Relaxed structures: CaSnO3

Films of CaSnO3 with (110) faces were cut to different thicknesses. Each has the bulk's composition, and bare surfaces. Indices refer to the conventional cell of the ordered crystal (Cmcm). The in-plane lattice was held at the bulk's, and all atoms relaxed.

The (110) surface of CaSnO3 (Cmcm), 6.0 Å film, relaxed in HSE06:
20
Lattice="7.5253 0 0 0 5.413 0 0 0 18.1953" pbc="T T F"
O 0.047 4.445 6.578
O 3.716 4.445 6.578
Ca 5.644 3.377 6.867
Ca 1.881 3.082 7.168
O 1.881 0.832 7.578
Sn 0.026 0.265 8.074
Sn 3.736 0.265 8.074
O 4.145 2.221 8.108
O 7.143 2.221 8.108
O 5.644 4.931 8.633
O 1.881 3.205 9.562
O 0.382 0.503 10.087
O 3.38 0.503 10.087
Sn 3.789 2.458 10.121
Sn 7.499 2.458 10.121
O 5.644 1.892 10.618
Ca 5.644 5.054 11.027
Ca 1.881 4.76 11.329
O 3.81 3.692 11.617
O 7.478 3.692 11.617

The (110) surface of CaSnO3 (Cmcm), 6.0 Å film, relaxed in PBEsol:
20
Lattice="7.5259 0 0 0 5.3941 0 0 0 18.1953" pbc="T T F"
O 0.043 4.406 6.571
O 3.72 4.406 6.571
Ca 5.644 3.34 6.852
Ca 1.881 3.051 7.158
O 1.881 0.823 7.582
Sn 0.033 0.224 8.102
Sn 3.73 0.224 8.102
O 4.145 2.194 8.074
O 7.144 2.194 8.074
O 5.644 4.828 8.685
O 1.881 3.28 9.51
O 0.382 0.52 10.121
O 3.381 0.52 10.121
Sn 3.796 2.49 10.093
Sn 7.493 2.49 10.093
O 5.644 1.891 10.613
Ca 5.644 5.057 11.037
Ca 1.881 4.768 11.343
O 3.806 3.702 11.624
O 7.483 3.702 11.624

The (110) surface of CaSnO3 (Cmcm), 6.0 Å film, relaxed in r2SCAN:
20
Lattice="7.5344 0 0 0 5.4055 0 0 0 18.1953" pbc="T T F"
O 0.041 4.433 6.566
O 3.726 4.433 6.566
Ca 5.651 3.348 6.842
Ca 1.884 3.063 7.154
O 1.884 0.811 7.6
Sn 0.026 0.239 8.091
Sn 3.741 0.239 8.091
O 4.145 2.205 8.086
O 7.157 2.205 8.086
O 5.651 4.876 8.662
O 1.884 3.249 9.534
O 0.378 0.515 10.109
O 3.39 0.515 10.109
Sn 3.793 2.481 10.104
Sn 7.508 2.481 10.104
O 5.651 1.909 10.595
Ca 5.651 5.063 11.042
Ca 1.884 4.778 11.354
O 3.808 3.692 11.629
O 7.493 3.692 11.629

The (110) surface of CaSnO3 (Cmcm), 6.0 Å film, relaxed in r2SCAN+D3(BJ)-ATM:
20
Lattice="7.5181 0 0 0 5.3877 0 0 0 18.1953" pbc="T T F"
O 0.037 4.42 6.561
O 3.722 4.42 6.561
Ca 5.639 3.328 6.834
Ca 1.88 3.05 7.148
O 1.88 0.803 7.606
Sn 0.025 0.231 8.096
Sn 3.734 0.231 8.096
O 4.135 2.197 8.084
O 7.142 2.197 8.084
O 5.639 4.845 8.671
O 1.88 3.253 9.525
O 0.376 0.514 10.111
O 3.383 0.514 10.111
Sn 3.784 2.48 10.099
Sn 7.494 2.48 10.099
O 5.639 1.908 10.589
Ca 5.639 5.048 11.047
Ca 1.88 4.771 11.361
O 3.796 3.678 11.634
O 7.481 3.678 11.634

The (110) surface of CaSnO3 (Cmcm), 9.0 Å film, relaxed in HSE06:
30
Lattice="7.5253 0 0 0 5.413 0 0 0 21.1856" pbc="T T F"
O 0.191 4.484 6.665
O 3.571 4.484 6.665
Ca 5.644 3.594 6.9
O 1.881 1.422 7.17
Sn 0.093 0.69 7.734
Sn 3.669 0.69 7.734
O 5.644 0.239 7.834
Ca 1.881 3.491 7.899
O 4.141 2.497 8.622
O 7.147 2.497 8.622
O 0.406 0.03 9.623
O 3.357 0.03 9.623
Ca 5.644 4.463 9.978
O 1.881 2.529 10.255
Sn 0 1.816 10.593
Sn 3.763 1.816 10.593
O 5.644 1.102 10.931
Ca 1.881 4.582 11.208
O 4.168 3.602 11.563
O 7.12 3.602 11.563
O 0.378 1.134 12.564
O 3.385 1.134 12.564
Ca 5.644 0.14 13.287
O 1.881 3.393 13.352
Sn 3.856 2.941 13.452
Sn 7.432 2.941 13.452
O 5.644 2.21 14.016
Ca 1.881 0.038 14.286
O 3.954 4.56 14.521
O 7.334 4.56 14.521

The (110) surface of CaSnO3 (Cmcm), 9.0 Å film, relaxed in PBEsol:
30
Lattice="7.5259 0 0 0 5.3941 0 0 0 21.1856" pbc="T T F"
O 0.195 4.455 6.66
O 3.568 4.455 6.66
Ca 5.644 3.576 6.899
O 1.881 1.463 7.139
Sn 0.098 0.699 7.721
Sn 3.665 0.699 7.721
O 5.644 0.221 7.846
Ca 1.881 3.504 7.944
O 4.151 2.52 8.621
O 7.138 2.52 8.621
O 0.414 0.01 9.618
O 3.349 0.01 9.618
Ca 5.644 4.431 9.959
O 1.881 2.551 10.238
Sn 0 1.809 10.593
Sn 3.763 1.809 10.593
O 5.644 1.067 10.948
Ca 1.881 4.582 11.227
O 4.177 3.608 11.568
O 7.112 3.608 11.568
O 0.388 1.098 12.564
O 3.375 1.098 12.564
Ca 5.644 0.115 13.242
O 1.881 3.397 13.339
Sn 3.861 2.919 13.465
Sn 7.428 2.919 13.465
O 5.644 2.155 14.046
Ca 1.881 0.043 14.287
O 3.958 4.558 14.525
O 7.331 4.558 14.525

The (110) surface of CaSnO3 (Cmcm), 9.0 Å film, relaxed in r2SCAN:
30
Lattice="7.5344 0 0 0 5.4055 0 0 0 21.1856" pbc="T T F"
O 0.198 4.488 6.663
O 3.569 4.488 6.663
Ca 5.651 3.598 6.883
O 1.884 1.471 7.17
Sn 0.094 0.718 7.718
Sn 3.673 0.718 7.718
O 5.651 0.26 7.82
Ca 1.884 3.532 7.959
O 4.154 2.528 8.632
O 7.147 2.528 8.632
O 0.413 0.025 9.608
O 3.354 0.025 9.608
Ca 5.651 4.432 9.949
O 1.884 2.543 10.262
Sn 0 1.813 10.593
Sn 3.767 1.813 10.593
O 5.651 1.083 10.924
Ca 1.884 4.6 11.237
O 4.18 3.601 11.578
O 7.122 3.601 11.578
O 0.387 1.099 12.554
O 3.38 1.099 12.554
Ca 5.651 0.095 13.227
O 1.884 3.367 13.365
Sn 3.861 2.908 13.467
Sn 7.441 2.908 13.467
O 5.651 2.156 14.015
Ca 1.884 0.028 14.303
O 3.966 4.544 14.522
O 7.336 4.544 14.522

The (110) surface of CaSnO3 (Cmcm), 9.0 Å film, relaxed in r2SCAN+D3(BJ)-ATM:
30
Lattice="7.5181 0 0 0 5.3877 0 0 0 21.1856" pbc="T T F"
O 0.201 4.477 6.666
O 3.558 4.477 6.666
Ca 5.639 3.589 6.883
O 1.88 1.484 7.173
Sn 0.095 0.726 7.718
Sn 3.664 0.726 7.718
O 5.639 0.27 7.818
Ca 1.88 3.537 7.984
O 4.148 2.531 8.64
O 7.129 2.531 8.64
O 0.415 0.023 9.604
O 3.344 0.023 9.604
Ca 5.639 4.409 9.94
O 1.88 2.54 10.266
Sn 0 1.807 10.593
Sn 3.759 1.807 10.593
O 5.639 1.075 10.919
Ca 1.88 4.593 11.246
O 4.174 3.591 11.581
O 7.103 3.591 11.581
O 0.389 1.084 12.546
O 3.37 1.084 12.546
Ca 5.639 0.078 13.202
O 1.88 3.345 13.367
Sn 3.854 2.889 13.467
Sn 7.423 2.889 13.467
O 5.639 2.13 14.013
Ca 1.88 0.025 14.302
O 3.96 4.525 14.52
O 7.318 4.525 14.52

The (110) surface of CaSnO3 (Cmcm), 12.0 Å film, relaxed in HSE06:
40
Lattice="7.5253 0 0 0 5.413 0 0 0 24.176" pbc="T T F"
O 0.197 4.489 6.671
O 3.566 4.489 6.671
Ca 5.644 3.615 6.847
O 1.881 1.44 7.189
Sn 0.094 0.698 7.742
Sn 3.668 0.698 7.742
O 5.644 0.256 7.79
Ca 1.881 3.509 7.94
O 4.147 2.507 8.645
O 7.141 2.507 8.645
O 0.396 0.007 9.619
O 3.367 0.007 9.619
Ca 5.644 4.374 9.912
O 1.881 2.525 10.26
Sn 0.008 1.803 10.605
Sn 3.755 1.803 10.605
O 5.644 1.048 10.856
Ca 1.881 4.581 11.253
O 4.185 3.529 11.674
O 7.103 3.529 11.674
O 0.423 1.01 12.502
O 3.34 1.01 12.502
Ca 5.644 5.371 12.923
O 1.881 3.491 13.32
Sn 3.77 2.737 13.571
Sn 7.518 2.737 13.571
O 5.644 2.014 13.916
Ca 1.881 0.165 14.264
O 4.158 4.533 14.557
O 7.13 4.533 14.557
O 0.384 2.032 15.531
O 3.378 2.032 15.531
Ca 5.644 1.03 16.236
Sn 3.857 3.841 16.433
Sn 7.431 3.841 16.433
O 1.881 4.283 16.386
O 5.644 3.1 16.987
Ca 1.881 0.924 17.329
O 3.959 0.05 17.505
O 7.329 0.05 17.505

The (110) surface of CaSnO3 (Cmcm), 12.0 Å film, relaxed in PBEsol:
40
Lattice="7.5259 0 0 0 5.3941 0 0 0 24.176" pbc="T T F"
O 0.198 4.456 6.663
O 3.565 4.456 6.663
Ca 5.644 3.587 6.854
O 1.881 1.472 7.157
Sn 0.098 0.701 7.729
Sn 3.665 0.701 7.729
O 5.644 0.226 7.812
Ca 1.881 3.514 7.971
O 4.156 2.526 8.637
O 7.133 2.526 8.637
O 0.404 5.382 9.615
O 3.359 5.382 9.615
Ca 5.644 4.351 9.899
O 1.881 2.547 10.242
Sn 0.008 1.798 10.602
Sn 3.755 1.798 10.602
O 5.644 1.023 10.862
Ca 1.881 4.584 11.263
O 4.191 3.541 11.673
O 7.098 3.541 11.673
O 0.428 0.982 12.503
O 3.335 0.982 12.503
Ca 5.644 5.333 12.913
O 1.881 3.501 13.314
Sn 3.77 2.725 13.574
Sn 7.518 2.725 13.574
O 5.644 1.976 13.934
Ca 1.881 0.173 14.277
O 4.167 4.535 14.561
O 7.122 4.535 14.561
O 0.393 1.997 15.539
O 3.37 1.997 15.539
Ca 5.644 1.009 16.205
Sn 3.861 3.823 16.447
Sn 7.428 3.823 16.447
O 1.881 4.298 16.364
O 5.644 3.051 17.019
Ca 1.881 0.936 17.322
O 3.961 0.067 17.513
O 7.328 0.067 17.513

The (110) surface of CaSnO3 (Cmcm), 12.0 Å film, relaxed in r2SCAN:
40
Lattice="7.5344 0 0 0 5.4055 0 0 0 24.176" pbc="T T F"
O 0.202 4.493 6.666
O 3.565 4.493 6.666
Ca 5.651 3.616 6.836
O 1.884 1.485 7.184
Sn 0.095 0.725 7.724
Sn 3.673 0.725 7.724
O 5.651 0.274 7.779
Ca 1.884 3.547 7.987
O 4.159 2.537 8.649
O 7.143 2.537 8.649
O 0.402 0.008 9.603
O 3.365 0.008 9.603
Ca 5.651 4.359 9.888
O 1.884 2.539 10.264
Sn 0.007 1.805 10.603
Sn 3.76 1.805 10.603
O 5.651 1.042 10.85
Ca 1.884 4.6 11.269
O 4.194 3.539 11.676
O 7.108 3.539 11.676
O 0.427 0.994 12.499
O 3.341 0.994 12.499
Ca 5.651 5.338 12.907
O 1.884 3.491 13.326
Sn 3.774 2.728 13.573
Sn 7.528 2.728 13.573
O 5.651 1.994 13.912
Ca 1.884 0.174 14.288
O 4.169 4.525 14.573
O 7.133 4.525 14.573
O 0.391 1.996 15.527
O 3.376 1.996 15.527
Ca 5.651 0.986 16.189
O 1.884 4.258 16.397
Sn 3.862 3.808 16.452
Sn 7.44 3.808 16.452
O 5.651 3.048 16.992
Ca 1.884 0.917 17.34
O 3.969 0.04 17.51
O 7.332 0.04 17.51

The (110) surface of CaSnO3 (Cmcm), 12.0 Å film, relaxed in r2SCAN+D3(BJ)-ATM:
40
Lattice="7.5181 0 0 0 5.3877 0 0 0 24.176" pbc="T T F"
O 0.204 4.481 6.672
O 3.555 4.481 6.672
Ca 5.639 3.605 6.843
O 1.88 1.496 7.189
Sn 0.096 0.732 7.727
Sn 3.663 0.732 7.727
O 5.639 0.285 7.78
Ca 1.88 3.55 8.012
O 4.152 2.539 8.658
O 7.125 2.539 8.658
O 0.404 0.008 9.603
O 3.355 0.008 9.603
Ca 5.639 4.342 9.886
O 1.88 2.535 10.271
Sn 0.007 1.8 10.606
Sn 3.753 1.8 10.606
O 5.639 1.037 10.85
Ca 1.88 4.593 11.278
O 4.187 3.533 11.678
O 7.091 3.533 11.678
O 0.428 0.985 12.498
O 3.332 0.985 12.498
Ca 5.639 5.312 12.898
O 1.88 3.481 13.326
Sn 3.766 2.718 13.57
Sn 7.512 2.718 13.57
O 5.639 1.983 13.905
Ca 1.88 0.176 14.29
O 4.163 4.51 14.573
O 7.114 4.51 14.573
O 0.393 1.979 15.518
O 3.366 1.979 15.518
Ca 5.639 0.968 16.164
Sn 3.855 3.786 16.449
Sn 7.422 3.786 16.449
O 1.88 4.233 16.396
O 5.639 3.021 16.987
Ca 1.88 0.913 17.333
O 3.963 0.037 17.504
O 7.314 0.037 17.504
